Relaxed structures: Pt3In

In Pt3In, one Pt atom in 24 was replaced by Cd or Sn. All runs used one cell of 32 atoms, in which the atoms and the lattice relaxed.

Pt3In (Pm-3m), relaxed in SOGGA (VASP):
{"group": "Pm-3m", "cell": {"a": 3.977}, "sites": [["In", "1a", 0, 0, 0], ["Pt", "3c", 0, 0.5, 0.5]]}

Pt3In (Pm-3m), relaxed in r2SCAN+rVV10+SOC (our DFT code):
{"group": "Pm-3m", "cell": {"a": 3.997}, "sites": [["In", "1a", 0, 0, 0], ["Pt", "3c", 0, 0.5, 0.5]]}

Cd substituting for Pt in Pt3In (Pm-3m), 1 in 24, relaxed in r2SCAN (our DFT code):
{"group": "P4/mmm", "cell": {"a": 8.063, "c": 8.026}, "sites": [["Cd", "1a", 0, 0, 0], ["In", "4j", 0.2573, 0.2573, 0], ["In", "4k", 0.2479, 0.2479, 0.5], ["Pt", "1b", 0, 0, 0.5], ["Pt", "1c", 0.5, 0.5, 0], ["Pt", "1d", 0.5, 0.5, 0.5], ["Pt", "2e", 0, 0.5, 0.5], ["Pt", "2f", 0, 0.5, 0], ["Pt", "8s", 0, 0.2499, 0.247], ["Pt", "8t", 0.2492, 0.5, 0.2536]]}

Cd substituting for Pt in Pt3In (Pm-3m), 1 in 24, relaxed in PBEsol (our DFT code):
{"group": "P4/mmm", "cell": {"a": 8.018, "c": 7.983}, "sites": [["Cd", "1a", 0, 0, 0], ["In", "4j", 0.2564, 0.2564, 0], ["In", "4k", 0.2484, 0.2484, 0.5], ["Pt", "1b", 0, 0, 0.5], ["Pt", "1c", 0.5, 0.5, 0], ["Pt", "1d", 0.5, 0.5, 0.5], ["Pt", "2e", 0, 0.5, 0.5], ["Pt", "2f", 0, 0.5, 0], ["Pt", "8s", 0, 0.2502, 0.2479], ["Pt", "8t", 0.2494, 0.5, 0.2529]]}

Cd substituting for Pt in Pt3In (Pm-3m), 1 in 24, relaxed in SOGGA (VASP):
{"group": "P4/mmm", "cell": {"a": 7.986, "c": 7.951}, "sites": [["Cd", "1a", 0, 0, 0], ["In", "4j", 0.256, 0.256, 0], ["In", "4k", 0.2486, 0.2486, 0.5], ["Pt", "1b", 0, 0, 0.5], ["Pt", "1c", 0.5, 0.5, 0], ["Pt", "1d", 0.5, 0.5, 0.5], ["Pt", "2e", 0, 0.5, 0.5], ["Pt", "2f", 0, 0.5, 0], ["Pt", "8s", 0, 0.2505, 0.2486], ["Pt", "8t", 0.2495, 0.5, 0.2526]]}

Cd substituting for Pt in Pt3In (Pm-3m), 1 in 24, relaxed in r2SCAN+rVV10+SOC (our DFT code):
{"group": "P4/mmm", "cell": {"a": 8.027, "c": 7.988}, "sites": [["Cd", "1a", 0, 0, 0], ["In", "4j", 0.2567, 0.2567, 0], ["In", "4k", 0.2485, 0.2485, 0.5], ["Pt", "1b", 0, 0, 0.5], ["Pt", "1c", 0.5, 0.5, 0], ["Pt", "1d", 0.5, 0.5, 0.5], ["Pt", "2e", 0, 0.5, 0.5], ["Pt", "2f", 0, 0.5, 0], ["Pt", "8s", 0, 0.2501, 0.2479], ["Pt", "8t", 0.2494, 0.5, 0.2529]]}

Cd substituting for Pt in Pt3In (Pm-3m), 1 in 24, relaxed in HSE06 (our DFT code):
{"group": "P4/mmm", "cell": {"a": 8.04, "c": 8.024}, "sites": [["Cd", "1a", 0, 0, 0], ["In", "4j", 0.2579, 0.2579, 0], ["In", "4k", 0.2475, 0.2475, 0.5], ["Pt", "1b", 0, 0, 0.5], ["Pt", "1c", 0.5, 0.5, 0], ["Pt", "1d", 0.5, 0.5, 0.5], ["Pt", "2e", 0, 0.5, 0.5], ["Pt", "2f", 0, 0.5, 0], ["Pt", "8s", 0, 0.2496, 0.2464], ["Pt", "8t", 0.2488, 0.5, 0.254]]}

Sn substituting for Pt in Pt3In (Pm-3m), 1 in 24, relaxed in r2SCAN (our DFT code):
{"group": "P4/mmm", "cell": {"a": 8.106, "c": 7.968}, "sites": [["In", "4j", 0.2638, 0.2638, 0], ["In", "4k", 0.246, 0.246, 0.5], ["Pt", "1b", 0, 0, 0.5], ["Pt", "1c", 0.5, 0.5, 0], ["Pt", "1d", 0.5, 0.5, 0.5], ["Pt", "2e", 0, 0.5, 0.5], ["Pt", "2f", 0, 0.5, 0], ["Pt", "8s", 0, 0.2489, 0.2412], ["Pt", "8t", 0.2485, 0.5, 0.2564], ["Sn", "1a", 0, 0, 0]]}

Sn substituting for Pt in Pt3In (Pm-3m), 1 in 24, relaxed in PBEsol (our DFT code):
{"group": "P4/mmm", "cell": {"a": 8.056, "c": 7.937}, "sites": [["In", "4j", 0.263, 0.263, 0], ["In", "4k", 0.2465, 0.2465, 0.5], ["Pt", "1b", 0, 0, 0.5], ["Pt", "1c", 0.5, 0.5, 0], ["Pt", "1d", 0.5, 0.5, 0.5], ["Pt", "2e", 0, 0.5, 0.5], ["Pt", "2f", 0, 0.5, 0], ["Pt", "8s", 0, 0.2494, 0.2425], ["Pt", "8t", 0.2488, 0.5, 0.2558], ["Sn", "1a", 0, 0, 0]]}

Sn substituting for Pt in Pt3In (Pm-3m), 1 in 24, relaxed in SOGGA (VASP):
{"group": "P4/mmm", "cell": {"a": 8.021, "c": 7.909}, "sites": [["In", "4j", 0.2624, 0.2624, 0], ["In", "4k", 0.2468, 0.2468, 0.5], ["Pt", "1b", 0, 0, 0.5], ["Pt", "1c", 0.5, 0.5, 0], ["Pt", "1d", 0.5, 0.5, 0.5], ["Pt", "2e", 0, 0.5, 0.5], ["Pt", "2f", 0, 0.5, 0], ["Pt", "8s", 0, 0.2496, 0.243], ["Pt", "8t", 0.2489, 0.5, 0.2554], ["Sn", "1a", 0, 0, 0]]}

Sn substituting for Pt in Pt3In (Pm-3m), 1 in 24, relaxed in r2SCAN+rVV10+SOC (our DFT code):
{"group": "P4/mmm", "cell": {"a": 8.068, "c": 7.931}, "sites": [["In", "4j", 0.2631, 0.2631, 0], ["In", "4k", 0.2466, 0.2466, 0.5], ["Pt", "1b", 0, 0, 0.5], ["Pt", "1c", 0.5, 0.5, 0], ["Pt", "1d", 0.5, 0.5, 0.5], ["Pt", "2e", 0, 0.5, 0.5], ["Pt", "2f", 0, 0.5, 0], ["Pt", "8s", 0, 0.2492, 0.2424], ["Pt", "8t", 0.2487, 0.5, 0.2556], ["Sn", "1a", 0, 0, 0]]}

Sn substituting for Pt in Pt3In (Pm-3m), 1 in 24, relaxed in HSE06 (our DFT code):
{"group": "P4/mmm", "cell": {"a": 8.092, "c": 7.947}, "sites": [["In", "4j", 0.2644, 0.2644, 0], ["In", "4k", 0.2459, 0.2459, 0.5], ["Pt", "1b", 0, 0, 0.5], ["Pt", "1c", 0.5, 0.5, 0], ["Pt", "1d", 0.5, 0.5, 0.5], ["Pt", "2e", 0, 0.5, 0.5], ["Pt", "2f", 0, 0.5, 0], ["Pt", "8s", 0, 0.2484, 0.2404], ["Pt", "8t", 0.2483, 0.5, 0.2567], ["Sn", "1a", 0, 0, 0]]}
